Relaxed structures: ZrTiSi4

In ZrTiSi4, every Zr atom was replaced by Nb or Ta. Each began in the structure of ZrTiSi4, and the atoms and the lattice relaxed within its symmetry.

ZrTiSi4 (Amm2), relaxed in LAK (VASP):
{"group": "Amm2", "cell": {"a": 3.616, "b": 3.619, "c": 14.414}, "sites": [["Si", "2a", 0, 0, 0.3485], ["Si", "2a", 0, 0, 0.6698], ["Si", "2b", 0.5, 0, 0.5627], ["Si", "2b", 0.5, 0, 0.8482], ["Ti", "2b", 0.5, 0, 0.2098], ["Zr", "2a", 0, 0, 0.9989]]}

ZrTiSi4 (Amm2), relaxed in TM (VASP):
{"group": "Amm2", "cell": {"a": 3.605, "b": 3.595, "c": 13.991}, "sites": [["Si", "2a", 0, 0, 0.349], ["Si", "2a", 0, 0, 0.672], ["Si", "2b", 0.5, 0, 0.559], ["Si", "2b", 0.5, 0, 0.8492], ["Ti", "2b", 0.5, 0, 0.2079], ["Zr", "2a", 0, 0, 0.001]]}

NbTiSi4 (Amm2), relaxed in LAK (VASP):
{"group": "Amm2", "cell": {"a": 3.588, "b": 3.553, "c": 13.859}, "sites": [["Nb", "2a", 0, 0, 0.0007], ["Si", "2a", 0, 0, 0.3312], ["Si", "2a", 0, 0, 0.6478], ["Si", "2b", 0.5, 0, 0.1475], ["Si", "2b", 0.5, 0, 0.4456], ["Ti", "2b", 0.5, 0, 0.7892]]}

NbTiSi4 (Amm2), relaxed in TM (VASP):
{"group": "Amm2", "cell": {"a": 3.574, "b": 3.53, "c": 13.524}, "sites": [["Nb", "2a", 0, 0, 0.9993], ["Si", "2a", 0, 0, 0.3285], ["Si", "2a", 0, 0, 0.648], ["Si", "2b", 0.5, 0, 0.1472], ["Si", "2b", 0.5, 0, 0.4478], ["Ti", "2b", 0.5, 0, 0.7912]]}

TaTiSi4 (Amm2), relaxed in LAK (VASP):
{"group": "Amm2", "cell": {"a": 3.581, "b": 3.553, "c": 13.835}, "sites": [["Si", "2a", 0, 0, 0.3309], ["Si", "2a", 0, 0, 0.6475], ["Si", "2b", 0.5, 0, 0.1472], ["Si", "2b", 0.5, 0, 0.446], ["Ta", "2a", 0, 0, 0.0013], ["Ti", "2b", 0.5, 0, 0.7892]]}

TaTiSi4 (Amm2), relaxed in TM (VASP):
{"group": "Amm2", "cell": {"a": 3.573, "b": 3.535, "c": 13.478}, "sites": [["Si", "2a", 0, 0, 0.3283], ["Si", "2a", 0, 0, 0.6478], ["Si", "2b", 0.5, 0, 0.1471], ["Si", "2b", 0.5, 0, 0.4482], ["Ta", "2a", 0, 0, 0.9993], ["Ti", "2b", 0.5, 0, 0.7913]]}

TaTiSi4 (Amm2), held on the lattice of ZrTiSi4, relaxed in r2SCAN (our DFT code):
{"group": "Amm2", "cell": {"a": 3.613, "b": 3.604, "c": 14.268}, "sites": [["Si", "2a", 0, 0, 0.3338], ["Si", "2a", 0, 0, 0.646], ["Si", "2b", 0.5, 0, 0.146], ["Si", "2b", 0.5, 0, 0.447], ["Ta", "2a", 0, 0, 0.003], ["Ti", "2b", 0.5, 0, 0.7863]]}

TaTiSi4 (Amm2), held on the lattice of ZrTiSi4, relaxed in LAK (VASP):
{"group": "Amm2", "cell": {"a": 3.615, "b": 3.62, "c": 14.415}, "sites": [["Si", "2a", 0, 0, 0.3541], ["Si", "2a", 0, 0, 0.6658], ["Si", "2b", 0.5, 0, 0.5542], ["Si", "2b", 0.5, 0, 0.8537], ["Ta", "2a", 0, 0, 0.9962], ["Ti", "2b", 0.5, 0, 0.2141]]}

TaTiSi4 (Amm2), held on the lattice of ZrTiSi4, relaxed in TM (VASP):
{"group": "Amm2", "cell": {"a": 3.605, "b": 3.595, "c": 13.992}, "sites": [["Si", "2a", 0, 0, 0.3534], ["Si", "2a", 0, 0, 0.6689], ["Si", "2b", 0.5, 0, 0.5521], ["Si", "2b", 0.5, 0, 0.8536], ["Ta", "2a", 0, 0, 0.9987], ["Ti", "2b", 0.5, 0, 0.2113]]}
